Relaxed structures: CdSn5O6

Biaxial strain was applied to CdSn5O6 in the (001) plane. Positive strain is tensile. Indices refer to the conventional cell of the ordered crystal (Pmm2). On the tetragonal axes of the simpler crystal in which Cd and Sn aren't told apart, (001) is of the type {001}. The atoms and the rest of the lattice relaxed, so that the only stress is the imposed one.

CdSn5O6 (Pmm2), -1.5% biaxial strain in the (001) plane, relaxed in PBE+D3(BJ) (VASP):
{"group": "Pmm2", "cell": {"a": 3.79, "b": 11.262, "c": 4.702}, "sites": [["Cd", "1c", 0.5, 0, 0.7188], ["O", "1a", 0, 0, 0.9772], ["O", "1d", 0.5, 0.5, 0.0208], ["O", "2g", 0, 0.3344, 0.0103], ["O", "2h", 0.5, 0.1744, 0.004], ["Sn", "1b", 0, 0.5, 0.2677], ["Sn", "2g", 0, 0.1581, 0.2309], ["Sn", "2h", 0.5, 0.3356, 0.7625]]}

CdSn5O6 (Pmm2), -3% biaxial strain in the (001) plane, relaxed in PBE+D3(BJ) (VASP):
{"group": "Pmm2", "cell": {"a": 3.732, "b": 11.09, "c": 4.736}, "sites": [["Cd", "1c", 0.5, 0, 0.7119], ["O", "1a", 0, 0, 0.9775], ["O", "1d", 0.5, 0.5, 0.0209], ["O", "2g", 0, 0.3345, 0.0107], ["O", "2h", 0.5, 0.174, 0.0053], ["Sn", "1b", 0, 0.5, 0.2693], ["Sn", "2g", 0, 0.1575, 0.2329], ["Sn", "2h", 0.5, 0.3353, 0.7612]]}

CdSn5O6 (Pmm2), -4.5% biaxial strain in the (001) plane, relaxed in PBE+D3(BJ) (VASP):
{"group": "Pmm2", "cell": {"a": 3.674, "b": 10.919, "c": 4.774}, "sites": [["Cd", "1c", 0.5, 0, 0.7074], ["O", "1a", 0, 0, 0.9782], ["O", "1d", 0.5, 0.5, 0.0201], ["O", "2g", 0, 0.3345, 0.0107], ["O", "2h", 0.5, 0.1734, 0.0067], ["Sn", "1b", 0, 0.5, 0.2702], ["Sn", "2g", 0, 0.1572, 0.235], ["Sn", "2h", 0.5, 0.3348, 0.7597]]}

CdSn5O6 (Pmm2), -4.5% biaxial strain in the (001) plane, other dimensions held, relaxed in PBE+D3(BJ) (VASP):
{"group": "Pmm2", "cell": {"a": 3.674, "b": 10.919, "c": 4.672}, "sites": [["Cd", "1c", 0.5, 0, 0.7069], ["O", "1a", 0, 0, 0.9827], ["O", "1d", 0.5, 0.5, 0.0169], ["O", "2g", 0, 0.3345, 0.0088], ["O", "2h", 0.5, 0.1736, 0.0078], ["Sn", "1b", 0, 0.5, 0.2718], ["Sn", "2g", 0, 0.1581, 0.2407], ["Sn", "2h", 0.5, 0.3343, 0.7536]]}
